Relaxed structures: PbTi2SnO6

Biaxial strain was applied to PbTi2SnO6 in the (110) plane. Positive strain is tensile. Indices refer to the conventional cell of the ordered crystal (P4mm). On the tetragonal axes of the simpler crystal in which Sn and Pb aren't told apart, (110) is of the type {100}. The atoms and the rest of the lattice relaxed, so that the only stress is the imposed one.

PbTi2SnO6 (P4mm), relaxed in r2SCAN (VASP):
{"group": "P4mm", "cell": {"a": 5.414, "c": 4.537}, "sites": [["O", "2c", 0, 0.5, 0.0231], ["O", "4d", 0.2479, 0.2479, 0.5192], ["Pb", "1b", 0.5, 0.5, 0.8703], ["Sn", "1a", 0, 0, 0.8158], ["Ti", "2c", 0, 0.5, 0.4052]]}

PbTi2SnO6 (P4mm), -1.5% biaxial strain in the (110) plane, relaxed in r2SCAN (VASP):
{"group": "Cmm2", "cell": {"a": 7.542, "b": 7.746, "c": 4.469}, "sites": [["O", "4c", 0.25, 0.25, 0.0176], ["O", "4d", 0.2471, 0, 0.5143], ["O", "4e", 0, 0.2488, 0.523], ["Pb", "2b", 0, 0.5, 0.8758], ["Sn", "2a", 0, 0, 0.8212], ["Ti", "4c", 0.25, 0.25, 0.4064]]}

PbTi2SnO6 (P4mm), -1.5% biaxial strain in the (110) plane, relaxed in PBEsol (VASP):
{"group": "Cmm2", "cell": {"a": 7.522, "b": 7.726, "c": 4.377}, "sites": [["O", "4c", 0.25, 0.25, 0.0104], ["O", "4d", 0.2477, 0, 0.512], ["O", "4e", 0, 0.2489, 0.5215], ["Pb", "2b", 0, 0.5, 0.8812], ["Sn", "2a", 0, 0, 0.8322], ["Ti", "4c", 0.25, 0.25, 0.4092]]}

PbTi2SnO6 (P4mm), -0.75% biaxial strain in the (110) plane, relaxed in r2SCAN (VASP):
{"group": "Cmm2", "cell": {"a": 7.599, "b": 7.701, "c": 4.503}, "sites": [["O", "4c", 0.25, 0.25, 0.0204], ["O", "4d", 0.2475, 0, 0.5168], ["O", "4e", 0, 0.2484, 0.5211], ["Pb", "2b", 0, 0.5, 0.873], ["Sn", "2a", 0, 0, 0.8186], ["Ti", "4c", 0.25, 0.25, 0.4058]]}

PbTi2SnO6 (P4mm), -0.75% biaxial strain in the (110) plane, relaxed in PBEsol (VASP):
{"group": "Cmm2", "cell": {"a": 7.58, "b": 7.681, "c": 4.41}, "sites": [["O", "4c", 0.25, 0.25, 0.0132], ["O", "4d", 0.248, 0, 0.5148], ["O", "4e", 0, 0.2486, 0.5195], ["Pb", "2b", 0, 0.5, 0.8782], ["Sn", "2a", 0, 0, 0.8295], ["Ti", "4c", 0.25, 0.25, 0.4085]]}

PbTi2SnO6 (P4mm), +0.75% biaxial strain in the (110) plane, relaxed in r2SCAN (VASP):
{"group": "Cmm2", "cell": {"a": 7.613, "b": 7.714, "c": 4.571}, "sites": [["O", "4c", 0.25, 0.25, 0.9741], ["O", "4d", 0.2474, 0, 0.4827], ["O", "4e", 0, 0.2483, 0.4784], ["Pb", "2b", 0, 0.5, 0.1326], ["Sn", "2a", 0, 0, 0.1869], ["Ti", "4c", 0.25, 0.25, 0.5953]]}

PbTi2SnO6 (P4mm), +0.75% biaxial strain in the (110) plane, relaxed in PBEsol (VASP):
{"group": "Cmm2", "cell": {"a": 7.593, "b": 7.694, "c": 4.477}, "sites": [["O", "4c", 0.25, 0.25, 0.9813], ["O", "4d", 0.248, 0, 0.4843], ["O", "4e", 0, 0.2485, 0.4797], ["Pb", "2b", 0, 0.5, 0.1276], ["Sn", "2a", 0, 0, 0.1761], ["Ti", "4c", 0.25, 0.25, 0.593]]}

PbTi2SnO6 (P4mm), +1.5% biaxial strain in the (110) plane, relaxed in r2SCAN (VASP):
{"group": "Cmm2", "cell": {"a": 7.571, "b": 7.772, "c": 4.605}, "sites": [["O", "4c", 0.25, 0.25, 0.9714], ["O", "4d", 0.2471, 0, 0.4844], ["O", "4e", 0, 0.2486, 0.476], ["Pb", "2b", 0, 0.5, 0.1353], ["Sn", "2a", 0, 0, 0.1898], ["Ti", "4c", 0.25, 0.25, 0.5959]]}

PbTi2SnO6 (P4mm), +1.5% biaxial strain in the (110) plane, relaxed in PBEsol (VASP):
{"group": "Cmm2", "cell": {"a": 7.551, "b": 7.752, "c": 4.51}, "sites": [["O", "4c", 0.25, 0.25, 0.9785], ["O", "4d", 0.2477, 0, 0.4862], ["O", "4e", 0, 0.2487, 0.477], ["Pb", "2b", 0, 0.5, 0.1306], ["Sn", "2a", 0, 0, 0.179], ["Ti", "4c", 0.25, 0.25, 0.5937]]}

PbTi2SnO6 (P4mm), +1.5% biaxial strain in the (110) plane, other dimensions held, relaxed in r2SCAN (VASP):
{"group": "Cmm2", "cell": {"a": 7.657, "b": 7.772, "c": 4.605}, "sites": [["O", "4c", 0.25, 0.25, 0.9697], ["O", "4d", 0.2475, 0, 0.4826], ["O", "4e", 0, 0.2481, 0.4781], ["Pb", "2b", 0, 0.5, 0.1377], ["Sn", "2a", 0, 0, 0.1923], ["Ti", "4c", 0.25, 0.25, 0.5948]]}

PbTi2SnO6 (P4mm), +1.5% biaxial strain in the (110) plane, other dimensions held, relaxed in PBEsol (VASP):
{"group": "Cmm2", "cell": {"a": 7.637, "b": 7.752, "c": 4.51}, "sites": [["O", "4c", 0.25, 0.25, 0.9768], ["O", "4d", 0.2478, 0, 0.4842], ["O", "4e", 0, 0.2485, 0.4793], ["Pb", "2b", 0, 0.5, 0.133], ["Sn", "2a", 0, 0, 0.1817], ["Ti", "4c", 0.25, 0.25, 0.5926]]}
